Rh4Ni2In2BC (I4/mmm)

Rh4Ni2In2BC was built from Rh2NiInB (P4/mmm) by replacing 50% of the B by C in an ordered pattern.

Method
Structure relaxed by r2SCAN in our DFT code. Relaxed separately: the hybrid HSE06 (our DFT code), the machine-learned potential PET-OMat-S and the hybrid HSE03 (our DFT code).

Computing times, on virtual CPUs of a shared AMD EPYC server
Method | k-points | One run
r2SCAN (our DFT code) | 7×7×7 | 57 s on 1 CPU
LAK (VASP) | 7×7×7 | not given
TM (VASP) | 7×7×7 | not given
HSE06 (our DFT code) | 7×7×7 | 57 s on 8 CPUs
HSE03 (our DFT code) | 7×7×7 | 62 s on 8 CPUs
PET-OMat-S | n/a | under 1 s on 1 CPU
One run is the wall time to compute the 10-atom cell from scratch, at fixed geometry with those k-points, plus any analysis of its bands, orbitals and charges, which differs between methods.

The properties listed below are for a state with no moment on Ni. The formation energy's elemental references include diamond-cubic C. HSE06 tends to make a metal's bands too wide and its moments too large, so a GGA is often nearer to measurement. HSE03 tends to make a metal's bands too wide and its moments too large, so a GGA is often nearer to measurement. HSE03 is the screened hybrid HSE with about the range that was first printed for it, which is shorter than HSE06's. The density of states is a broadened average over interpolated bands, and can be 20% or more from the value at the Fermi level itself. A review of the runs doubts the density of states from HSE06 (our DFT code) and HSE03 (our DFT code), as the average over energy may be far from the value at the Fermi level itself, and can even change the other way.

Structure
The crystal is tetragonal, I4/mmm (No. 139), with a = 5.795 Å, c = 7.754 Å. Its sites are C 2b (0, 0, 1/2); B 2a (0, 0, 0); Ni 4e (0, 0, 0.257); Rh 8h (0.252, 0.252, 0); In 4d (0, 1/2, 1/4).

Properties
Property | r2SCAN | HSE06 | PET-OMat-S | HSE03
Formation energy (eV/atom) | −0.284 | −0.394 | −0.242 | n/a
Volume per atom (Å³) | 13.02 | 12.88 | 13.32 | 12.91
Bulk modulus (GPa) | 212 | 217 | 188 | 214
Density of states within 0.4 eV of E_F (states/eV per atom) | 0.41 | 0.28 | n/a | 0.30
Shear modulus (GPa) | 66 | 60 | 66 | 61
Debye temperature from elasticity (K) | 367 | 348 | 368 | 351

It has no band gap in r2SCAN, and the states at the Fermi level are mainly Rh d and Ni d. It has none in HSE06 or HSE03 either.

Stability
At 0 K, PBEsol in our DFT code finds no imaginary vibration at the zone centre. Its r2SCAN energy of mixing from Rh2NiInB and Rh2NiInC in the P4/mmm structure is −5 meV/atom.